Relaxed structures: Cd5Zn5S8Se2

One point defect at a time was put into Cd5Zn5S8Se2: S vacancy (site 4 of 8); Zn vacancy (site 2 of 5); Zn vacancy (site 5 of 5). The perfect cell has 40 atoms. Its lattice was held, and the atoms relaxed.

A neutral S vacancy (site 4 of 8) in Cd5Zn5S8Se2 (Cm), 40-atom cell, relaxed in r2SCAN:
39
Lattice="0 7.9751 0 1.1253 0 -7.9545 -14.4689 -1.9938 -0.0178" pbc="T T T"
S -9.162 -0.001 -7.486
Cd -10.714 2.016 -7.52
Cd -10.721 5.959 -7.52
S -9.148 3.989 -7.343
Zn -4.624 1.989 -6.89
Zn -4.637 5.988 -6.887
S -3.338 -0.005 -6.691
S -3.358 3.995 -6.738
Zn 0.738 1.998 -5.953
Zn 0.807 5.976 -5.883
Cd -7.498 0.006 -5.693
S -12.422 1.951 -5.674
S -12.432 6.022 -5.675
Cd -8 3.986 -5.097
Se -6.162 2.066 -4.928
Se -6.175 5.914 -4.929
Cd -2.258 -0.001 -4.379
Cd -2.309 3.989 -4.397
S -0.764 2.009 -4.123
S -0.75 5.967 -4.12
Cd -11.059 1.63 -3.459
Cd -11.065 6.337 -3.462
S -9.851 3.986 -3.385
Zn -5.179 1.973 -2.63
Zn -5.19 6.003 -2.635
S -3.887 -0.006 -2.422
S -3.933 3.994 -2.424
Zn 0.195 5.978 -1.954
Cd -9.007 -0.001 -1.859
Zn 0.136 1.997 -1.922
S -13.035 1.971 -1.794
S -13.042 6.004 -1.797
Cd -8.503 3.986 -1.227
Se -7.037 1.836 -1.052
Se -7.044 6.139 -1.053
Zn -2.73 -0.019 -0.352
Zn -2.732 4.008 -0.373
S -1.459 1.997 -0.144
S -1.39 5.979 -0.125

A neutral S vacancy (site 4 of 8) in Cd5Zn5S8Se2 (Cm), 40-atom cell, relaxed in PBEsol:
39
Lattice="0 7.9242 0 1.1164 0 -7.8959 -14.3415 -1.981 -0.0159" pbc="T T T"
Cd -10.61 2 -7.463
Cd -10.617 5.924 -7.463
S -9.075 -0.001 -7.438
S -9.065 3.964 -7.296
Zn -4.592 1.972 -6.838
Zn -4.605 5.954 -6.835
S -3.335 3.969 -6.687
S -3.309 -0.006 -6.637
Zn 0.74 1.986 -5.911
Zn 0.812 5.938 -5.84
Cd -7.446 0.006 -5.631
S -12.299 1.938 -5.626
S -12.31 5.985 -5.627
Cd -7.948 3.96 -5.061
Se -6.118 2.061 -4.889
Se -6.131 5.868 -4.89
Cd -2.289 3.964 -4.368
Cd -2.232 -0.002 -4.347
S -0.756 1.998 -4.094
S -0.742 5.927 -4.091
Cd -10.957 1.619 -3.429
S -9.771 3.96 -3.353
Cd -10.963 6.297 -3.431
Zn -5.133 1.96 -2.612
Zn -5.145 5.965 -2.618
S -3.849 -0.006 -2.407
S -3.897 3.969 -2.409
Cd -8.941 -0.001 -1.851
Zn 0.139 1.985 -1.907
Zn 0.198 5.939 -1.938
S -12.912 1.957 -1.778
S -12.921 5.967 -1.781
Cd -8.42 3.96 -1.221
Se -6.994 6.113 -1.05
Se -6.987 1.811 -1.049
Zn -2.707 3.983 -0.368
Zn -2.704 -0.02 -0.348
S -1.443 1.984 -0.141
S -1.371 5.94 -0.121

A neutral Zn vacancy (site 2 of 5) in Cd5Zn5S8Se2 (Cm), 40-atom cell, spin-polarized, relaxed in r2SCAN:
39
Lattice="0 7.9751 0 1.1253 0 -7.9545 -14.4689 -1.9938 -0.0178" pbc="T T T"
Cd -10.696 1.994 -7.587
Cd -10.702 5.981 -7.589
S -9.153 -0.004 -7.353
S -9.152 3.991 -7.352
Zn -4.53 1.935 -6.777
Zn -4.521 6.042 -6.776
S -3.275 0.004 -6.691
S -3.34 3.986 -6.671
Zn 0.674 2.011 -6.05
Zn 0.673 5.963 -6.05
S -12.549 5.981 -5.873
S -12.499 1.994 -5.832
Cd -7.884 -0.005 -5.159
Cd -7.884 3.994 -5.157
Se -6.189 1.993 -4.926
Se -6.178 5.982 -4.926
Cd -2.295 0.001 -4.381
Cd -2.241 3.987 -4.374
S -0.73 1.987 -4.158
S -0.733 5.988 -4.158
Cd -11.272 1.993 -3.633
Cd -11.354 5.981 -3.645
S -9.745 -0.024 -3.435
S -9.746 4.011 -3.434
Zn -5.099 1.933 -2.695
Zn -5.093 6.043 -2.693
S -3.932 3.986 -2.473
S -3.87 0.002 -2.429
Zn 0.109 2.012 -1.955
Zn 0.108 5.962 -1.956
S -13.041 1.994 -1.837
S -13.102 5.981 -1.814
Cd -8.539 -0.005 -1.221
Cd -8.54 3.993 -1.221
Se -6.862 1.994 -0.974
Se -6.851 5.981 -0.97
Zn -2.817 3.986 -0.4
S -1.437 2.135 -0.208
S -1.438 5.839 -0.209

A neutral Zn vacancy (site 2 of 5) in Cd5Zn5S8Se2 (Cm), 40-atom cell, spin-polarized, relaxed in PBEsol (doubtful):
39
Lattice="0 7.9242 0 1.1164 0 -7.8959 -14.3415 -1.981 -0.0159" pbc="T T T"
Cd -10.61 1.979 -7.531
Cd -10.609 5.946 -7.531
S -9.069 0.001 -7.297
S -9.076 3.963 -7.296
S -3.234 0.001 -6.653
Zn -4.471 1.933 -6.723
Zn -4.467 5.992 -6.724
S -3.276 3.962 -6.63
Zn 0.651 1.987 -6.042
Zn 0.653 5.935 -6.042
S -12.41 1.979 -5.8
S -12.428 5.943 -5.819
Cd -7.816 -0.001 -5.119
Cd -7.822 3.965 -5.118
Se -6.127 1.984 -4.887
Se -6.123 5.942 -4.889
Cd -2.276 -0.001 -4.348
Cd -2.208 3.962 -4.341
S -0.723 1.966 -4.127
S -0.722 5.956 -4.127
Cd -11.204 1.979 -3.61
Cd -11.242 5.946 -3.614
S -9.661 -0.01 -3.407
S -9.667 3.974 -3.409
Zn -5.035 1.931 -2.672
Zn -5.033 5.993 -2.673
S -3.827 0.001 -2.393
S -3.867 3.962 -2.437
Zn 0.082 1.988 -1.911
Zn 0.083 5.933 -1.91
S -12.95 1.979 -1.816
S -12.975 5.943 -1.803
Cd -8.46 0 -1.212
Cd -8.475 3.965 -1.214
Se -6.794 1.988 -0.965
Se -6.791 5.938 -0.964
Zn -2.679 3.962 -0.382
S -1.486 2.003 -0.215
S -1.484 5.918 -0.215

A neutral Zn vacancy (site 5 of 5) in Cd5Zn5S8Se2 (Cm), 40-atom cell, spin-polarized, relaxed in r2SCAN:
39
Lattice="0 7.9751 0 1.1253 0 -7.9545 -14.4689 -1.9938 -0.0178" pbc="T T T"
Cd -10.743 1.993 -7.51
Cd -10.74 5.982 -7.511
S -9.16 0.001 -7.336
S -9.169 3.987 -7.343
Zn -4.533 1.995 -6.788
Zn -4.549 5.98 -6.795
S -3.283 -0.007 -6.679
S -3.28 3.994 -6.678
Zn 0.708 1.993 -6.009
S -12.586 1.968 -5.836
S -12.581 6.009 -5.835
Cd -7.899 -0.001 -5.146
Cd -7.912 3.988 -5.149
Se -6.183 1.998 -4.947
Se -6.184 5.977 -4.939
Cd -2.157 -0.065 -4.385
Cd -2.153 4.052 -4.384
S -0.743 1.993 -4.133
S -0.603 5.982 -4.137
Cd -11.358 1.983 -3.665
Cd -11.354 5.993 -3.663
S -9.75 0.002 -3.42
S -9.775 3.986 -3.433
Zn -5.126 1.994 -2.725
Zn -5.127 5.981 -2.712
S -3.892 0.001 -2.495
S -3.89 3.986 -2.495
Zn 0.147 5.982 -1.955
Zn 0.136 1.993 -1.942
S -13.058 1.984 -1.785
S -13.057 5.991 -1.785
Cd -8.555 0.005 -1.207
Cd -8.572 3.982 -1.223
Se -6.851 1.999 -0.98
Se -6.865 5.976 -0.982
Zn -2.747 -0.017 -0.418
Zn -2.745 4.004 -0.418
S -1.511 5.982 -0.349
S -1.499 1.993 -0.209

A neutral Zn vacancy (site 5 of 5) in Cd5Zn5S8Se2 (Cm), 40-atom cell, spin-polarized, relaxed in PBEsol:
39
Lattice="0 7.9242 0 1.1164 0 -7.8959 -14.3415 -1.981 -0.0159" pbc="T T T"
Cd -10.665 1.982 -7.447
Cd -10.662 5.943 -7.448
S -9.094 0.001 -7.283
S -9.099 3.961 -7.29
Zn -4.49 1.982 -6.732
Zn -4.505 5.942 -6.738
S -3.248 -0.006 -6.622
S -3.245 3.968 -6.621
Zn 0.742 1.981 -5.962
S -12.499 2.001 -5.794
S -12.495 5.925 -5.793
Cd -7.843 0.001 -5.111
Cd -7.858 3.962 -5.11
Se -6.14 1.986 -4.908
Se -6.142 5.939 -4.901
Cd -2.117 -0.083 -4.349
Cd -2.116 4.044 -4.347
S -0.55 5.943 -4.159
S -0.73 1.98 -4.108
Cd -11.264 1.97 -3.654
Cd -11.261 5.956 -3.652
S -9.675 0.002 -3.394
S -9.698 3.961 -3.401
Zn -5.07 1.98 -2.705
Zn -5.077 5.943 -2.69
S -3.844 -0.002 -2.478
S -3.844 3.963 -2.477
Zn 0.105 5.943 -1.957
Zn 0.138 1.98 -1.928
S -12.945 1.978 -1.776
S -12.944 5.945 -1.776
Cd -8.49 0.007 -1.196
Cd -8.5 3.956 -1.21
Se -6.794 1.986 -0.972
Se -6.811 5.94 -0.972
Zn -2.702 -0.034 -0.409
Zn -2.701 3.995 -0.409
S -1.466 5.943 -0.285
S -1.478 1.98 -0.202
